Relaxed structures: Hf2Ti3C5

Biaxial strain was applied to Hf2Ti3C5 in the (0001) plane. Positive strain is tensile. Indices refer to the conventional cell of the ordered crystal (R-3m). On the cubic axes of the simpler crystal in which Ti and Hf aren't told apart, (0001) is of the type {111}. The atoms and the rest of the lattice relaxed, so that the only stress is the imposed one.

Hf2Ti3C5 (R-3m), relaxed in r2SCAN (VASP):
{"group": "R-3m", "cell": {"a": 3.161, "c": 38.517}, "sites": [["C", "3a", 0, 0, 0], ["C", "6c", 0, 0, 0.1986], ["C", "6c", 0, 0, 0.4039], ["Hf", "6c", 0, 0, 0.298], ["Ti", "3b", 0, 0, 0.5], ["Ti", "6c", 0, 0, 0.1027]]}

Hf2Ti3C5 (R-3m), -1% biaxial strain in the (0001) plane, relaxed in PBE (VASP):
{"group": "R-3m", "cell": {"a": 3.135, "c": 38.767}, "sites": [["C", "3a", 0, 0, 0], ["C", "6c", 0, 0, 0.1986], ["C", "6c", 0, 0, 0.4042], ["Hf", "6c", 0, 0, 0.2979], ["Ti", "3b", 0, 0, 0.5], ["Ti", "6c", 0, 0, 0.1029]]}

Hf2Ti3C5 (R-3m), -0.5% biaxial strain in the (0001) plane, relaxed in PBE (VASP):
{"group": "R-3m", "cell": {"a": 3.15, "c": 38.659}, "sites": [["C", "3a", 0, 0, 0], ["C", "6c", 0, 0, 0.1986], ["C", "6c", 0, 0, 0.4042], ["Hf", "6c", 0, 0, 0.2979], ["Ti", "3b", 0, 0, 0.5], ["Ti", "6c", 0, 0, 0.1029]]}

Hf2Ti3C5 (R-3m), +0.5% biaxial strain in the (0001) plane, relaxed in PBE (VASP):
{"group": "R-3m", "cell": {"a": 3.182, "c": 38.443}, "sites": [["C", "3a", 0, 0, 0], ["C", "6c", 0, 0, 0.1986], ["C", "6c", 0, 0, 0.4042], ["Hf", "6c", 0, 0, 0.2978], ["Ti", "3b", 0, 0, 0.5], ["Ti", "6c", 0, 0, 0.1029]]}

Hf2Ti3C5 (R-3m), +1% biaxial strain in the (0001) plane, relaxed in PBE (VASP):
{"group": "R-3m", "cell": {"a": 3.198, "c": 38.333}, "sites": [["C", "3a", 0, 0, 0], ["C", "6c", 0, 0, 0.1986], ["C", "6c", 0, 0, 0.4041], ["Hf", "6c", 0, 0, 0.2978], ["Ti", "3b", 0, 0, 0.5], ["Ti", "6c", 0, 0, 0.1029]]}

Hf2Ti3C5 (R-3m), +1% biaxial strain in the (0001) plane, relaxed in r2SCAN (VASP):
{"group": "R-3m", "cell": {"a": 3.192, "c": 38.317}, "sites": [["C", "3a", 0, 0, 0], ["C", "6c", 0, 0, 0.1986], ["C", "6c", 0, 0, 0.4039], ["Hf", "6c", 0, 0, 0.298], ["Ti", "3b", 0, 0, 0.5], ["Ti", "6c", 0, 0, 0.1027]]}

Hf2Ti3C5 (R-3m), +1% biaxial strain in the (0001) plane, other dimensions held, relaxed in PBE (VASP):
{"group": "R-3m", "cell": {"a": 3.198, "c": 38.551}, "sites": [["C", "3a", 0, 0, 0], ["C", "6c", 0, 0, 0.1986], ["C", "6c", 0, 0, 0.4041], ["Hf", "6c", 0, 0, 0.2979], ["Ti", "3b", 0, 0, 0.5], ["Ti", "6c", 0, 0, 0.1029]]}
